Relaxed structures: HfIrRh2

One point defect at a time was put into HfIrRh2: Hf vacancy; Rh-on-Hf antisite; O interstitial. The perfect cell has 32 atoms. Its lattice was held, and the atoms relaxed.

HfIrRh2 (P4/mmm), relaxed in LDA (our DFT code):
{"group": "P4/mmm", "cell": {"a": 3.88, "c": 3.867}, "sites": [["Hf", "1a", 0, 0, 0], ["Ir", "1c", 0.5, 0.5, 0], ["Rh", "2e", 0, 0.5, 0.5]]}

HfIrRh2 (P4/mmm), relaxed in r2SCAN+D3(BJ)-ATM (our DFT code):
{"group": "P4/mmm", "cell": {"a": 3.917, "c": 3.918}, "sites": [["Hf", "1a", 0, 0, 0], ["Ir", "1c", 0.5, 0.5, 0], ["Rh", "2e", 0, 0.5, 0.5]]}

A neutral Hf vacancy in HfIrRh2 (P4/mmm), 32-atom cell, relaxed in r2SCAN (our DFT code):
{"group": "I4/mmm", "cell": {"a": 7.848, "c": 15.703}, "sites": [["Hf", "2b", 0, 0, 0.5], ["Hf", "4c", 0, 0.5, 0], ["Hf", "4d", 0, 0.5, 0.25], ["Hf", "4e", 0, 0, 0.2499], ["Ir", "8f", 0.25, 0.25, 0.25], ["Ir", "8h", 0.2416, 0.2416, 0], ["Rh", "16n", 0, 0.2449, 0.1219], ["Rh", "16n", 0, 0.2494, 0.3751]]}

A neutral Hf vacancy in HfIrRh2 (P4/mmm), 32-atom cell, relaxed in PBEsol (Quantum ESPRESSO):
{"group": "I4/mmm", "cell": {"a": 7.813, "c": 15.576}, "sites": [["Hf", "2b", 0, 0, 0.5], ["Hf", "4c", 0, 0.5, 0], ["Hf", "4d", 0, 0.5, 0.25], ["Hf", "4e", 0, 0, 0.2501], ["Ir", "8f", 0.25, 0.25, 0.25], ["Ir", "8h", 0.2416, 0.2416, 0], ["Rh", "16n", 0, 0.2447, 0.122], ["Rh", "16n", 0, 0.2495, 0.3752]]}

A neutral Hf vacancy in HfIrRh2 (P4/mmm), 32-atom cell, relaxed in LDA (our DFT code):
{"group": "I4/mmm", "cell": {"a": 7.761, "c": 15.47}, "sites": [["Hf", "2b", 0, 0, 0.5], ["Hf", "4c", 0, 0.5, 0], ["Hf", "4d", 0, 0.5, 0.25], ["Hf", "4e", 0, 0, 0.2499], ["Ir", "8f", 0.25, 0.25, 0.25], ["Ir", "8h", 0.2415, 0.2415, 0], ["Rh", "16n", 0, 0.2447, 0.122], ["Rh", "16n", 0, 0.2495, 0.3753]]}

A neutral Hf vacancy in HfIrRh2 (P4/mmm), 32-atom cell, relaxed in r2SCAN+D3(BJ)-ATM (our DFT code):
{"group": "I4/mmm", "cell": {"a": 7.833, "c": 15.672}, "sites": [["Hf", "2b", 0, 0, 0.5], ["Hf", "4c", 0, 0.5, 0], ["Hf", "4d", 0, 0.5, 0.25], ["Hf", "4e", 0, 0, 0.2499], ["Ir", "8f", 0.25, 0.25, 0.25], ["Ir", "8h", 0.2414, 0.2414, 0], ["Rh", "16n", 0, 0.2448, 0.1219], ["Rh", "16n", 0, 0.2494, 0.3752]]}

A neutral Rh-on-Hf antisite in HfIrRh2 (P4/mmm), 32-atom cell, relaxed in r2SCAN (our DFT code):
{"group": "I4/mmm", "cell": {"a": 7.848, "c": 15.703}, "sites": [["Hf", "2b", 0, 0, 0.5], ["Hf", "4c", 0, 0.5, 0], ["Hf", "4d", 0, 0.5, 0.25], ["Hf", "4e", 0, 0, 0.2525], ["Ir", "8f", 0.25, 0.25, 0.25], ["Ir", "8h", 0.2431, 0.2431, 0], ["Rh", "2a", 0, 0, 0], ["Rh", "16n", 0, 0.2441, 0.1228], ["Rh", "16n", 0, 0.2502, 0.3759]]}

A neutral Rh-on-Hf antisite in HfIrRh2 (P4/mmm), 32-atom cell, relaxed in PBEsol (Quantum ESPRESSO):
{"group": "I4/mmm", "cell": {"a": 7.813, "c": 15.576}, "sites": [["Hf", "2b", 0, 0, 0.5], ["Hf", "4c", 0, 0.5, 0], ["Hf", "4d", 0, 0.5, 0.25], ["Hf", "4e", 0, 0, 0.2525], ["Ir", "8f", 0.25, 0.25, 0.25], ["Ir", "8h", 0.2436, 0.2436, 0], ["Rh", "2a", 0, 0, 0], ["Rh", "16n", 0, 0.2442, 0.1229], ["Rh", "16n", 0, 0.2503, 0.3759]]}

A neutral Rh-on-Hf antisite in HfIrRh2 (P4/mmm), 32-atom cell, relaxed in LDA (our DFT code):
{"group": "I4/mmm", "cell": {"a": 7.761, "c": 15.47}, "sites": [["Hf", "2b", 0, 0, 0.5], ["Hf", "4c", 0, 0.5, 0], ["Hf", "4d", 0, 0.5, 0.25], ["Hf", "4e", 0, 0, 0.2525], ["Ir", "8f", 0.25, 0.25, 0.25], ["Ir", "8h", 0.2436, 0.2436, 0], ["Rh", "2a", 0, 0, 0], ["Rh", "16n", 0, 0.2442, 0.1229], ["Rh", "16n", 0, 0.2503, 0.3759]]}

A neutral Rh-on-Hf antisite in HfIrRh2 (P4/mmm), 32-atom cell, relaxed in r2SCAN+D3(BJ)-ATM (our DFT code):
{"group": "I4/mmm", "cell": {"a": 7.833, "c": 15.672}, "sites": [["Hf", "2b", 0, 0, 0.5], ["Hf", "4c", 0, 0.5, 0], ["Hf", "4d", 0, 0.5, 0.25], ["Hf", "4e", 0, 0, 0.2524], ["Ir", "8f", 0.25, 0.25, 0.25], ["Ir", "8h", 0.2432, 0.2432, 0], ["Rh", "2a", 0, 0, 0], ["Rh", "16n", 0, 0.2442, 0.1228], ["Rh", "16n", 0, 0.2502, 0.3759]]}

A neutral O interstitial in HfIrRh2 (P4/mmm), 32-atom cell, relaxed in r2SCAN (our DFT code):
{"group": "I4/mmm", "cell": {"a": 7.848, "c": 15.703}, "sites": [["Hf", "4e", 0, 0, 0.1346], ["Hf", "4e", 0, 0, 0.3751], ["Hf", "8g", 0, 0.5, 0.1275], ["Ir", "16m", 0.2484, 0.2484, 0.3747], ["O", "2a", 0, 0, 0], ["Rh", "8i", 0, 0.2643, 0], ["Rh", "8j", 0, 0.2522, 0.5], ["Rh", "16n", 0, 0.2509, 0.2504]]}

A neutral O interstitial in HfIrRh2 (P4/mmm), 32-atom cell, relaxed in PBEsol (Quantum ESPRESSO):
{"group": "I4/mmm", "cell": {"a": 7.813, "c": 15.576}, "sites": [["Hf", "4e", 0, 0, 0.1347], ["Hf", "4e", 0, 0, 0.3751], ["Hf", "8g", 0, 0.5, 0.1274], ["Ir", "16m", 0.2484, 0.2484, 0.3747], ["O", "2a", 0, 0, 0], ["Rh", "8i", 0, 0.2637, 0], ["Rh", "8j", 0, 0.2521, 0.5], ["Rh", "16n", 0, 0.2511, 0.2504]]}

A neutral O interstitial in HfIrRh2 (P4/mmm), 32-atom cell, relaxed in LDA (our DFT code):
{"group": "I4/mmm", "cell": {"a": 7.761, "c": 15.47}, "sites": [["Hf", "4e", 0, 0, 0.1248], ["Hf", "4e", 0, 0, 0.3652], ["Hf", "8g", 0, 0.5, 0.1273], ["Ir", "16m", 0.2484, 0.2484, 0.1253], ["O", "2b", 0, 0, 0.5], ["Rh", "8i", 0, 0.2524, 0], ["Rh", "8j", 0, 0.2633, 0.5], ["Rh", "16n", 0, 0.2511, 0.2495]]}

A neutral O interstitial in HfIrRh2 (P4/mmm), 32-atom cell, relaxed in r2SCAN+D3(BJ)-ATM (our DFT code):
{"group": "I4/mmm", "cell": {"a": 7.833, "c": 15.672}, "sites": [["Hf", "4e", 0, 0, 0.1347], ["Hf", "4e", 0, 0, 0.3751], ["Hf", "8g", 0, 0.5, 0.1274], ["Ir", "16m", 0.2484, 0.2484, 0.3747], ["O", "2a", 0, 0, 0], ["Rh", "8i", 0, 0.2643, 0], ["Rh", "8j", 0, 0.2521, 0.5], ["Rh", "16n", 0, 0.2509, 0.2504]]}
